Triclinic HfSn2S5Te from first principles

This crystal was modelled from Hf3S5Te (R3; itself made from HfS2 by substitution) by replacing 66.7% of the Hf by Sn in an ordered pattern.

How was it computed?
The geometry is from r2SCAN+D3(BJ) (500 eV cutoff). Values from the hybrid HSE06+D3(BJ) and rVV10 follow a separate relaxation.

Computing times, on virtual CPUs of a shared AMD EPYC server
Method | k-points | One run
r2SCAN+D3(BJ) | 5×5×5 | 2.4 min on 1 CPU
rVV10 | 5×5×5 | 1.7 min on 1 CPU
HISS | 3×3×3 | 93 s on 1 CPU
HSE06+D3(BJ) | 3×3×3 | 1.7 min on 1 CPU
One run is the wall time to compute the 9-atom cell from scratch, at fixed geometry with those k-points, plus any analysis of its bands, orbitals and charges, which differs between methods. Semilocal runs correct the energies, forces and stresses of HSE06+D3(BJ) for a coarse k-mesh, and a single run's time leaves them out.

Spin-orbit coupling is left out of the properties listed below, though the crystal holds Te. The formation energy's elemental references include the S8 molecule. HSE06+D3(BJ): In tests on layered crystals, this functional made a layer's own lattice about 1% too small, and put the layers about 3% too close. The HSE06+D3(BJ) k-mesh is coarse, which can put its gap about 0.05 eV off.

Where are the atoms?
The crystal is triclinic (P1). Its primitive cell in extended XYZ format, in Å:
9
Lattice="3.2184 1.8571 6.1803 -3.2351 1.8174 6.2009 -0.0426 -3.7978 6.2299" pbc="T T T"
S 0.078 -0.046 4.811
S 1.07 1.883 7.634
S 1.001 -1.97 7.715
S -0.088 -0.005 11.021
S -2.124 -0.017 7.66
Te -0.092 -0.171 16.831
Hf 2.071 -0.137 6.442
Sn -1.065 -1.963 12.379
Sn 2.088 -0.007 12.36

What is known of its stability?
At 0 K, r2SCAN+D3(BJ) finds no imaginary vibration at the zone centre. Its r2SCAN+D3(BJ) energy of mixing from Hf3S5Te and Sn3S5Te in the R3 structure is +54 meV/atom.

What does the calculation predict?
Property | r2SCAN+D3(BJ) | HSE06+D3(BJ) | rVV10
Band gap (eV) | 0.55 | 0.82 | 0.00
Formation energy (eV/atom) | −0.856 | −0.863 | −0.735
Volume per atom (Å³) | 25.06 | 23.53 | 25.52
Bulk modulus (GPa) | n/a | n/a | 33

In r2SCAN+D3(BJ) the valence edge is mainly S p and Te p; the conduction edge is mainly Hf d and Sn s. The hybrid HISS in a DFT program disagrees on the band gap, giving 1.26 eV.